Trigonal CeLuB6C6 from first principles

CeLuB6C6 was modelled from LaB3C3 (R3m; itself made from LaB6 by substitution) by replacing 50% of the La by Y in an ordered pattern, then replacing Y by Lu, then replacing La by Ce.

Structure relaxed by PBEsol in the program VASP.

Computing times, on virtual CPUs of a shared server
Method | k-points | One run
PBEsol (VASP) | 7×7×7 | 4.8 min on 2 CPUs
One run is the wall time to compute the 14-atom cell from scratch, at fixed geometry with those k-points, plus any analysis of its bands, orbitals and charges, which differs between methods.

A machine-learned potential finds that this structure, once disturbed, distorts and gains at least 16 meV per atom. The density of states is a broadened average over interpolated bands, and can be 20% or more from the value at the Fermi level itself. The orbitals' densities at the program's own Fermi level add up to more than the PBEsol density of states. Two such values in three are over 10% too low, and some by half. The formation energy's elemental references include diamond-cubic C. PBEsol: The 4f electrons are frozen in the core as in Lu3+, so there are no 4f levels or moments; without U the 4f levels lie too near the Fermi level.

The crystal is trigonal, R3m (No. 160, hexagonal axes), with a = 6.007 Å, c = 12.573 Å. Its sites are B 9b (0.4249, 0.2125, 0.1112), 9b (0.1117, 0.2234, 0.2811); C 9b (0.5206, 0.0412, 0.0512), 9b (0.2988, 0.1494, 0.2195); Lu 3a (0, 0, 0.9980); Ce 3a (0, 0, 0.5128).

Property | PBEsol
Formation energy (eV/atom) | −0.058
Volume per atom (Å³) | 9.35
Density of states within 0.4 eV of E_F (states/eV per atom) | 0.46

It has no band gap in PBEsol. The machine-learned potential PET-OMat-S has no result, as it relaxes the crystal to another structure.